Tetragonal Sc2MnFeSi2 from first principles

Sc2MnFeSi2 was modelled from La2MnFeSi2 (P-4m2; itself made from LaMnSi by substitution) by replacing La by Sc.

Structure relaxed by PBEsol in the program VASP. Also run on that structure: revTPSS (VASP). Relaxed separately: the machine-learned potential SevenNet-l3i5.

Computing times, on virtual CPUs of a shared server
Method | k-points | One run
PBEsol (VASP) | 9×9×6 | 82 s on 6 CPUs
revTPSS (VASP) | 9×9×6 | 35 min on 2 CPUs
SevenNet-l3i5 | n/a | under 1 s on 1 CPU
One run is the wall time to compute the 6-atom cell from scratch, at fixed geometry with those k-points, plus any analysis of its bands, orbitals and charges, which differs between methods.

The density of states is a broadened average over interpolated bands, and can be 20% or more from the value at the Fermi level itself. The formation energy's elemental references include antiferromagnetic fcc Mn. The spins were started parallel, and another order may lie lower.

data_Sc2MnFeSi2
_symmetry_space_group_name_H-M 'P-4m2'
_symmetry_Int_Tables_number 115
_cell_length_a 3.713
_cell_length_b 3.713
_cell_length_c 6.616
_cell_angle_alpha 90
_cell_angle_beta 90
_cell_angle_gamma 90
loop_
_atom_site_label
_atom_site_fract_x
_atom_site_fract_y
_atom_site_fract_z
Si1 0.5 0 0.222
Mn1 0 0 0
Fe1 0.5 0.5 0
Sc1 0 0.5 0.3367

Property | PBEsol | SevenNet-l3i5 | revTPSS
Formation energy (eV/atom) | −0.694 | −0.626 | n/a
Spin moment per atom (μB) | 0.49 | n/a | 0.54
Volume per atom (Å³) | 15.20 | 16.05 | n/a
Bulk modulus (GPa) | n/a | 115 | n/a
Density of states at E_F (states/eV per atom) | 0.92 | n/a | 0.80

It has no band gap in PBEsol, and the states at the Fermi level are mainly Sc d, Fe d and Mn d. Local-orbital LDA in the program CP2K has no result, as it didn't converge within the allowed steps.

At 0 K, SevenNet-l3i5 finds no imaginary vibration in a supercell of 48 atoms.